Relaxed structures: Sc2Zr3C4

In Sc2Zr3C4, one Zr atom in 9 (6-fold site) was replaced by Nb, Hf or Ta. All runs used one cell of 27 atoms, in which the atoms and the lattice relaxed.

Sc2Zr3C4 (C2/m), relaxed in r2SCAN+SOC:
{"group": "C2/m", "cell": {"a": 11.091, "b": 3.33, "c": 8.247, "beta": 120.56}, "sites": [["C", "4i", 0.1013, 0.5, 0.9008], ["C", "4i", 0.2054, 0, 0.3008], ["Sc", "4i", 0.1116, 0.5, 0.3896], ["Zr", "2a", 0, 0, 0], ["Zr", "4i", 0.2036, 0, 0.8088]]}

Sc2Zr3C4 (C2/m), relaxed in HSE06:
{"group": "C2/m", "cell": {"a": 11.053, "b": 3.317, "c": 8.22, "beta": 120.53}, "sites": [["C", "4i", 0.1013, 0.5, 0.9009], ["C", "4i", 0.2055, 0, 0.3008], ["Sc", "4i", 0.1115, 0.5, 0.3896], ["Zr", "2a", 0, 0, 0], ["Zr", "4i", 0.2041, 0, 0.8093]]}

Sc2Zr3C4 (C2/m), relaxed in HISS:
{"group": "C2/m", "cell": {"a": 11.046, "b": 3.315, "c": 8.205, "beta": 120.49}, "sites": [["C", "4i", 0.1014, 0.5, 0.9009], ["C", "4i", 0.2053, 0, 0.3004], ["Sc", "4i", 0.1115, 0.5, 0.3899], ["Zr", "2a", 0, 0, 0], ["Zr", "4i", 0.2043, 0, 0.8091]]}

Nb substituting for Zr (6-fold site) in Sc2Zr3C4 (C2/m), 1 in 9, relaxed in r2SCAN:
{"group": "C2/m", "cell": {"a": 11.015, "b": 9.935, "c": 8.2, "beta": 120.42}, "sites": [["C", "4i", 0.1013, 0.5, 0.9001], ["C", "4i", 0.1997, 0, 0.2934], ["C", "8j", 0.0991, 0.1635, 0.9029], ["C", "8j", 0.2056, 0.3336, 0.3016], ["Nb", "2a", 0, 0, 0], ["Sc", "4i", 0.1111, 0.5, 0.3918], ["Sc", "8j", 0.11, 0.1662, 0.3894], ["Zr", "4g", 0, 0.3323, 0], ["Zr", "4i", 0.2029, 0, 0.8082], ["Zr", "8j", 0.2037, 0.3334, 0.8083]]}

Nb substituting for Zr (6-fold site) in Sc2Zr3C4 (C2/m), 1 in 9, relaxed in PBEsol:
{"group": "C2/m", "cell": {"a": 10.91, "b": 9.841, "c": 8.132, "beta": 120.41}, "sites": [["C", "4i", 0.1008, 0.5, 0.8996], ["C", "4i", 0.1999, 0, 0.2938], ["C", "8j", 0.0988, 0.1636, 0.9023], ["C", "8j", 0.2059, 0.3336, 0.3022], ["Nb", "2a", 0, 0, 0], ["Sc", "4i", 0.1108, 0.5, 0.3924], ["Sc", "8j", 0.1097, 0.1662, 0.3896], ["Zr", "4g", 0, 0.3324, 0], ["Zr", "4i", 0.2028, 0, 0.8084], ["Zr", "8j", 0.2033, 0.3332, 0.8084]]}

Nb substituting for Zr (6-fold site) in Sc2Zr3C4 (C2/m), 1 in 9, relaxed in r2SCAN+SOC:
{"group": "C2/m", "cell": {"a": 11.015, "b": 9.935, "c": 8.2, "beta": 120.42}, "sites": [["C", "4i", 0.1013, 0.5, 0.9001], ["C", "4i", 0.1997, 0, 0.2933], ["C", "8j", 0.0991, 0.1635, 0.9028], ["C", "8j", 0.2056, 0.3336, 0.3016], ["Nb", "2a", 0, 0, 0], ["Sc", "4i", 0.1111, 0.5, 0.3918], ["Sc", "8j", 0.1101, 0.1662, 0.3894], ["Zr", "4g", 0, 0.3323, 0], ["Zr", "4i", 0.2029, 0, 0.8082], ["Zr", "8j", 0.2037, 0.3334, 0.8083]]}

Nb substituting for Zr (6-fold site) in Sc2Zr3C4 (C2/m), 1 in 9, relaxed in HSE06:
{"group": "C2/m", "cell": {"a": 10.969, "b": 9.896, "c": 8.168, "beta": 120.35}, "sites": [["C", "4i", 0.1013, 0.5, 0.9001], ["C", "4i", 0.1993, 0, 0.2928], ["C", "8j", 0.099, 0.1633, 0.903], ["C", "8j", 0.2055, 0.3336, 0.3014], ["Nb", "2a", 0, 0, 0], ["Sc", "4i", 0.1108, 0.5, 0.3919], ["Sc", "8j", 0.1098, 0.1661, 0.3897], ["Zr", "4g", 0, 0.3324, 0], ["Zr", "4i", 0.2032, 0, 0.8085], ["Zr", "8j", 0.2042, 0.3334, 0.8088]]}

Hf substituting for Zr (6-fold site) in Sc2Zr3C4 (C2/m), 1 in 9, relaxed in r2SCAN:
{"group": "C2/m", "cell": {"a": 11.073, "b": 9.977, "c": 8.238, "beta": 120.55}, "sites": [["C", "4i", 0.1011, 0.5, 0.9005], ["C", "4i", 0.2037, 0, 0.2986], ["C", "8j", 0.1008, 0.1657, 0.9015], ["C", "8j", 0.2056, 0.3334, 0.301], ["Hf", "2a", 0, 0, 0], ["Sc", "4i", 0.112, 0.5, 0.3906], ["Sc", "8j", 0.1112, 0.1665, 0.3893], ["Zr", "4g", 0, 0.3332, 0], ["Zr", "4i", 0.2033, 0, 0.8086], ["Zr", "8j", 0.2037, 0.3333, 0.8088]]}

Hf substituting for Zr (6-fold site) in Sc2Zr3C4 (C2/m), 1 in 9, relaxed in PBEsol:
{"group": "C2/m", "cell": {"a": 10.967, "b": 9.881, "c": 8.169, "beta": 120.51}, "sites": [["C", "4i", 0.1007, 0.5, 0.9], ["C", "4i", 0.2041, 0, 0.2992], ["C", "8j", 0.1004, 0.1658, 0.9009], ["C", "8j", 0.2058, 0.3334, 0.3014], ["Hf", "2a", 0, 0, 0], ["Sc", "4i", 0.1114, 0.5, 0.3909], ["Sc", "8j", 0.1107, 0.1665, 0.3896], ["Zr", "4g", 0, 0.3333, 0], ["Zr", "4i", 0.2033, 0, 0.8086], ["Zr", "8j", 0.2035, 0.3333, 0.8088]]}

Hf substituting for Zr (6-fold site) in Sc2Zr3C4 (C2/m), 1 in 9, relaxed in r2SCAN+SOC:
{"group": "C2/m", "cell": {"a": 11.072, "b": 9.976, "c": 8.237, "beta": 120.55}, "sites": [["C", "4i", 0.1011, 0.5, 0.9005], ["C", "4i", 0.2037, 0, 0.2985], ["C", "8j", 0.1007, 0.1657, 0.9016], ["C", "8j", 0.2056, 0.3334, 0.301], ["Hf", "2a", 0, 0, 0], ["Sc", "4i", 0.112, 0.5, 0.3906], ["Sc", "8j", 0.1111, 0.1665, 0.3892], ["Zr", "4g", 0, 0.3332, 0], ["Zr", "4i", 0.2033, 0, 0.8086], ["Zr", "8j", 0.2037, 0.3333, 0.8088]]}

Hf substituting for Zr (6-fold site) in Sc2Zr3C4 (C2/m), 1 in 9, relaxed in HSE06:
{"group": "C2/m", "cell": {"a": 11.039, "b": 9.942, "c": 8.213, "beta": 120.52}, "sites": [["C", "4i", 0.1012, 0.5, 0.9007], ["C", "4i", 0.2044, 0, 0.2994], ["C", "8j", 0.1009, 0.1661, 0.9014], ["C", "8j", 0.2056, 0.3333, 0.301], ["Hf", "2a", 0, 0, 0], ["Sc", "4i", 0.1118, 0.5, 0.3903], ["Sc", "8j", 0.1112, 0.1665, 0.3893], ["Zr", "4g", 0, 0.3333, 0], ["Zr", "4i", 0.2039, 0, 0.8092], ["Zr", "8j", 0.2041, 0.3333, 0.8094]]}

Ta substituting for Zr (6-fold site) in Sc2Zr3C4 (C2/m), 1 in 9, relaxed in r2SCAN:
{"group": "C2/m", "cell": {"a": 11.005, "b": 9.93, "c": 8.193, "beta": 120.4}, "sites": [["C", "4i", 0.101, 0.5, 0.8998], ["C", "4i", 0.1981, 0, 0.2913], ["C", "8j", 0.0987, 0.1626, 0.9035], ["C", "8j", 0.2058, 0.3336, 0.3019], ["Sc", "4i", 0.1113, 0.5, 0.3926], ["Sc", "8j", 0.1098, 0.1662, 0.3895], ["Ta", "2a", 0, 0, 0], ["Zr", "4g", 0, 0.3325, 0], ["Zr", "4i", 0.2029, 0, 0.8082], ["Zr", "8j", 0.2035, 0.3332, 0.8082]]}

Ta substituting for Zr (6-fold site) in Sc2Zr3C4 (C2/m), 1 in 9, relaxed in PBEsol:
{"group": "C2/m", "cell": {"a": 10.903, "b": 9.838, "c": 8.127, "beta": 120.39}, "sites": [["C", "4i", 0.1006, 0.5, 0.8993], ["C", "4i", 0.1987, 0, 0.2922], ["C", "8j", 0.0985, 0.1629, 0.9028], ["C", "8j", 0.2061, 0.3336, 0.3024], ["Sc", "4i", 0.1111, 0.5, 0.3931], ["Sc", "8j", 0.1095, 0.1662, 0.3896], ["Ta", "2a", 0, 0, 0], ["Zr", "4g", 0, 0.3325, 0], ["Zr", "4i", 0.2029, 0, 0.8084], ["Zr", "8j", 0.2031, 0.333, 0.8082]]}

Ta substituting for Zr (6-fold site) in Sc2Zr3C4 (C2/m), 1 in 9, relaxed in r2SCAN+SOC:
{"group": "C2/m", "cell": {"a": 11.005, "b": 9.93, "c": 8.193, "beta": 120.4}, "sites": [["C", "4i", 0.101, 0.5, 0.8997], ["C", "4i", 0.198, 0, 0.2912], ["C", "8j", 0.0987, 0.1626, 0.9035], ["C", "8j", 0.2058, 0.3336, 0.3019], ["Sc", "4i", 0.1114, 0.5, 0.3926], ["Sc", "8j", 0.1098, 0.1662, 0.3894], ["Ta", "2a", 0, 0, 0], ["Zr", "4g", 0, 0.3325, 0], ["Zr", "4i", 0.2029, 0, 0.8082], ["Zr", "8j", 0.2035, 0.3332, 0.8082]]}

Ta substituting for Zr (6-fold site) in Sc2Zr3C4 (C2/m), 1 in 9, relaxed in HSE06:
{"group": "C2/m", "cell": {"a": 10.963, "b": 9.894, "c": 8.163, "beta": 120.32}, "sites": [["C", "4i", 0.1011, 0.5, 0.8999], ["C", "4i", 0.1982, 0, 0.2914], ["C", "8j", 0.0988, 0.1628, 0.9034], ["C", "8j", 0.2056, 0.3335, 0.3016], ["Sc", "4i", 0.111, 0.5, 0.3926], ["Sc", "8j", 0.1096, 0.1662, 0.3898], ["Ta", "2a", 0, 0, 0], ["Zr", "4g", 0, 0.3326, 0], ["Zr", "4i", 0.2033, 0, 0.8084], ["Zr", "8j", 0.204, 0.3333, 0.8086]]}

Ta substituting for Zr (6-fold site) in Sc2Zr3C4 (C2/m), 1 in 9, relaxed in HISS:
{"group": "C2/m", "cell": {"a": 10.951, "b": 9.886, "c": 8.146, "beta": 120.27}, "sites": [["C", "4i", 0.1011, 0.5, 0.8996], ["C", "4i", 0.1976, 0, 0.2905], ["C", "8j", 0.0988, 0.1626, 0.9035], ["C", "8j", 0.2054, 0.3335, 0.3012], ["Sc", "4i", 0.1109, 0.5, 0.3926], ["Sc", "8j", 0.1094, 0.1662, 0.3902], ["Ta", "2a", 0, 0, 0], ["Zr", "4g", 0, 0.3326, 0], ["Zr", "4i", 0.2033, 0, 0.808], ["Zr", "8j", 0.2042, 0.3333, 0.8082]]}
